Relaxed structures: La2Ru5Si4

The amount of Au in La2Ru5Si4 was varied, by putting it in place of one Ru atom (site 2 of 3) in cells of 44 and 11 atoms. In each cell the atoms and the lattice relaxed.

La2Ru5Si4 (Fmmm), relaxed in HSE06:
{"group": "Fmmm", "cell": {"a": 5.907, "b": 10.246, "c": 12.616}, "sites": [["La", "8i", 0, 0, 0.3686], ["Ru", "4a", 0, 0, 0], ["Ru", "8e", 0.25, 0.25, 0], ["Ru", "8f", 0.25, 0.25, 0.25], ["Si", "16m", 0, 0.1578, 0.1299]]}

La2Ru5Si4 (Fmmm), relaxed in HSE12s:
{"group": "Fmmm", "cell": {"a": 5.903, "b": 10.227, "c": 12.571}, "sites": [["La", "8i", 0, 0, 0.3683], ["Ru", "4a", 0, 0, 0], ["Ru", "8e", 0.25, 0.25, 0], ["Ru", "8f", 0.25, 0.25, 0.25], ["Si", "16m", 0, 0.1585, 0.1296]]}

Au substituting for Ru (site 2 of 3) in La2Ru5Si4 (Fmmm), 5% Au, relaxed in r2SCAN:
{"group": "C2/m", "cell": {"a": 15.644, "b": 12.708, "c": 10.308, "beta": 130.84}, "sites": [["Au", "2b", 0, 0.5, 0], ["La", "8j", 0.1225, 0.1279, 0.872], ["La", "8j", 0.1284, 0.3673, 0.3854], ["Ru", "2a", 0, 0, 0], ["Ru", "2c", 0, 0, 0.5], ["Ru", "2d", 0, 0.5, 0.5], ["Ru", "4g", 0, 0.2506, 0], ["Ru", "4h", 0, 0.2492, 0.5], ["Ru", "4i", 0.1187, 0.5, 0.8709], ["Ru", "4i", 0.1275, 0, 0.3768], ["Ru", "4i", 0.2465, 0.5, 0.2439], ["Ru", "4i", 0.2495, 0.5, 0.7534], ["Ru", "8j", 0.2498, 0.2503, 0.7509], ["Si", "8j", 0.1238, 0.3682, 0.7191], ["Si", "8j", 0.1245, 0.1313, 0.2178], ["Si", "8j", 0.1269, 0.1299, 0.534], ["Si", "8j", 0.129, 0.3612, 0.0238]]}

Au substituting for Ru (site 2 of 3) in La2Ru5Si4 (Fmmm), 5% Au, relaxed in PBEsol:
{"group": "C2/m", "cell": {"a": 15.464, "b": 12.739, "c": 10.158, "beta": 130.68}, "sites": [["Au", "2b", 0, 0.5, 0], ["La", "8j", 0.1225, 0.1267, 0.8719], ["La", "8j", 0.1283, 0.368, 0.3845], ["Ru", "2a", 0, 0, 0], ["Ru", "2c", 0, 0, 0.5], ["Ru", "2d", 0, 0.5, 0.5], ["Ru", "4g", 0, 0.2497, 0], ["Ru", "4h", 0, 0.2492, 0.5], ["Ru", "4i", 0.1178, 0.5, 0.8702], ["Ru", "4i", 0.128, 0, 0.3775], ["Ru", "4i", 0.2466, 0.5, 0.2431], ["Ru", "4i", 0.2492, 0.5, 0.7534], ["Ru", "8j", 0.2497, 0.2504, 0.751], ["Si", "8j", 0.1237, 0.3669, 0.7219], ["Si", "8j", 0.1246, 0.132, 0.2199], ["Si", "8j", 0.127, 0.1309, 0.5323], ["Si", "8j", 0.1283, 0.3599, 0.0204]]}

Au substituting for Ru (site 2 of 3) in La2Ru5Si4 (Fmmm), 5% Au, relaxed in HSE06:
{"group": "C2/m", "cell": {"a": 15.608, "b": 12.6, "c": 10.274, "beta": 130.76}, "sites": [["Au", "2b", 0, 0.5, 0], ["La", "8j", 0.122, 0.1288, 0.8718], ["La", "8j", 0.1292, 0.3666, 0.3875], ["Ru", "2a", 0, 0, 0], ["Ru", "2c", 0, 0, 0.5], ["Ru", "2d", 0, 0.5, 0.5], ["Ru", "4g", 0, 0.2526, 0], ["Ru", "4h", 0, 0.2492, 0.5], ["Ru", "4i", 0.1186, 0.5, 0.8707], ["Ru", "4i", 0.1271, 0, 0.3762], ["Ru", "4i", 0.2466, 0.5, 0.2443], ["Ru", "4i", 0.2498, 0.5, 0.7537], ["Ru", "8j", 0.2497, 0.2502, 0.7507], ["Si", "8j", 0.1239, 0.3689, 0.7178], ["Si", "8j", 0.1244, 0.1313, 0.2168], ["Si", "8j", 0.1269, 0.1292, 0.535], ["Si", "8j", 0.1307, 0.3615, 0.025]]}

Au substituting for Ru (site 2 of 3) in La2Ru5Si4 (Fmmm), 5% Au, relaxed in HSE12s:
{"group": "C2/m", "cell": {"a": 15.596, "b": 12.543, "c": 10.264, "beta": 130.75}, "sites": [["Au", "2b", 0, 0.5, 0], ["La", "8j", 0.1219, 0.1293, 0.8715], ["La", "8j", 0.1293, 0.3661, 0.3878], ["Ru", "2a", 0, 0, 0], ["Ru", "2c", 0, 0, 0.5], ["Ru", "2d", 0, 0.5, 0.5], ["Ru", "4g", 0, 0.2526, 0], ["Ru", "4h", 0, 0.2492, 0.5], ["Ru", "4i", 0.1186, 0.5, 0.8708], ["Ru", "4i", 0.1272, 0, 0.3763], ["Ru", "4i", 0.2466, 0.5, 0.2442], ["Ru", "4i", 0.2499, 0.5, 0.7539], ["Ru", "8j", 0.2497, 0.2502, 0.7509], ["Si", "8j", 0.1238, 0.3693, 0.7171], ["Si", "8j", 0.1246, 0.1309, 0.2163], ["Si", "8j", 0.1269, 0.1288, 0.5359], ["Si", "8j", 0.1309, 0.3615, 0.0256]]}

Au substituting for Ru (site 2 of 3) in La2Ru5Si4 (Fmmm), 20% Au, relaxed in r2SCAN:
{"group": "C2/m", "cell": {"a": 5.814, "b": 13.593, "c": 5.659, "beta": 118.37}, "sites": [["Au", "2c", 0, 0, 0.5], ["La", "4g", 0, 0.3694, 0], ["Ru", "2a", 0, 0, 0], ["Ru", "2d", 0, 0.5, 0.5], ["Ru", "4h", 0, 0.256, 0.5], ["Si", "8j", 0.1524, 0.1359, 0.3022]]}

Au substituting for Ru (site 2 of 3) in La2Ru5Si4 (Fmmm), 20% Au, relaxed in PBEsol:
{"group": "C2/m", "cell": {"a": 5.767, "b": 13.597, "c": 5.587, "beta": 118.56}, "sites": [["Au", "2c", 0, 0, 0.5], ["La", "4g", 0, 0.3703, 0], ["Ru", "2a", 0, 0, 0], ["Ru", "2d", 0, 0.5, 0.5], ["Ru", "4h", 0, 0.2556, 0.5], ["Si", "8j", 0.1499, 0.1367, 0.2975]]}

Au substituting for Ru (site 2 of 3) in La2Ru5Si4 (Fmmm), 20% Au, relaxed in HSE06:
{"group": "C2/m", "cell": {"a": 5.796, "b": 13.535, "c": 5.629, "beta": 118.32}, "sites": [["Au", "2c", 0, 0, 0.5], ["La", "4g", 0, 0.3692, 0], ["Ru", "2a", 0, 0, 0], ["Ru", "2d", 0, 0.5, 0.5], ["Ru", "4h", 0, 0.2566, 0.5], ["Si", "8j", 0.153, 0.1358, 0.3034]]}

Au substituting for Ru (site 2 of 3) in La2Ru5Si4 (Fmmm), 20% Au, relaxed in HSE12s:
{"group": "C2/m", "cell": {"a": 5.797, "b": 13.452, "c": 5.636, "beta": 118.46}, "sites": [["Au", "2c", 0, 0, 0.5], ["La", "4g", 0, 0.3689, 0], ["Ru", "2a", 0, 0, 0], ["Ru", "2d", 0, 0.5, 0.5], ["Ru", "4h", 0, 0.2563, 0.5], ["Si", "8j", 0.1535, 0.1361, 0.3027]]}
